Relaxed structures: Ta3Mo3Pt2

In Ta3Mo3Pt2, every Ta atom was replaced by Fe, Nb or W. Each began in the structure of Ta3Mo3Pt2, and the atoms and the lattice relaxed within its symmetry.

Ta3Mo3Pt2 (R32), relaxed in AM05 (VASP):
{"group": "R32", "cell": {"a": 7.115, "c": 8.751}, "sites": [["Mo", "9d", 0, 0.7583, 0], ["Pt", "6c", 0, 0, 0.2599], ["Ta", "9e", 0, 0.2575, 0.5]]}

Ta3Mo3Pt2 (R32), relaxed in OFR2 (VASP):
{"group": "R32", "cell": {"a": 7.138, "c": 8.794}, "sites": [["Mo", "9d", 0, 0.759, 0], ["Pt", "6c", 0, 0, 0.2614], ["Ta", "9e", 0, 0.2581, 0.5]]}

Ta3Mo3Pt2 (R32), relaxed in WC (SIESTA):
{"group": "R32", "cell": {"a": 7.143, "c": 8.794}, "sites": [["Mo", "9d", 0, 0.7586, 0], ["Pt", "6c", 0, 0, 0.2605], ["Ta", "9e", 0, 0.2579, 0.5]]}

Fe3Mo3Pt2 (R32), spin-polarized, relaxed in r2SCAN (our DFT code) (doubtful):
{"group": "R32", "cell": {"a": 6.865, "c": 8.391}, "sites": [["Fe", "9e", 0, 0.2565, 0.5], ["Mo", "9d", 0, 0.7489, 0], ["Pt", "6c", 0, 0, 0.2629]]}

Nb3Mo3Pt2 (R32), relaxed in PBEsol (our DFT code):
{"group": "R32", "cell": {"a": 7.124, "c": 8.763}, "sites": [["Mo", "9d", 0, 0.7584, 0], ["Nb", "9e", 0, 0.257, 0.5], ["Pt", "6c", 0, 0, 0.2583]]}

Mo3W3Pt2 (R32), relaxed in AM05 (VASP):
{"group": "R32", "cell": {"a": 7.005, "c": 8.579}, "sites": [["Mo", "9d", 0, 0.7501, 0], ["Pt", "6c", 0, 0, 0.2501], ["W", "9e", 0, 0.2502, 0.5]]}

Mo3W3Pt2 (R32), relaxed in OFR2 (VASP):
{"group": "R32", "cell": {"a": 7.043, "c": 8.625}, "sites": [["Mo", "9d", 0, 0.75, 0], ["Pt", "6c", 0, 0, 0.2498], ["W", "9e", 0, 0.2501, 0.5]]}

Mo3W3Pt2 (R32), relaxed in r2SCAN (our DFT code):
{"group": "R32", "cell": {"a": 7.065, "c": 8.651}, "sites": [["Mo", "9d", 0, 0.7501, 0], ["Pt", "6c", 0, 0, 0.2501], ["W", "9e", 0, 0.2502, 0.5]]}

Mo3W3Pt2 (R32), relaxed in HSE06 (our DFT code):
{"group": "R32", "cell": {"a": 7.036, "c": 8.615}, "sites": [["Mo", "9d", 0, 0.7502, 0], ["Pt", "6c", 0, 0, 0.2499], ["W", "9e", 0, 0.2504, 0.5]]}

Mo3W3Pt2 (R32), relaxed in WC (SIESTA):
{"group": "R32", "cell": {"a": 7.054, "c": 8.636}, "sites": [["Mo", "9d", 0, 0.7502, 0], ["Pt", "6c", 0, 0, 0.2498], ["W", "9e", 0, 0.2504, 0.5]]}

Mo3W3Pt2 (R32), held on the lattice of Ta3Mo3Pt2, relaxed in PBEsol (our DFT code):
{"group": "R32", "cell": {"a": 7.127, "c": 8.771}, "sites": [["Mo", "9d", 0, 0.7508, 0], ["Pt", "6c", 0, 0, 0.2501], ["W", "9e", 0, 0.2497, 0.5]]}

Mo3W3Pt2 (R32), held on the lattice of Ta3Mo3Pt2, relaxed in r2SCAN (our DFT code):
{"group": "R32", "cell": {"a": 7.163, "c": 8.833}, "sites": [["Mo", "9d", 0, 0.7508, 0], ["Pt", "6c", 0, 0, 0.2502], ["W", "9e", 0, 0.249, 0.5]]}
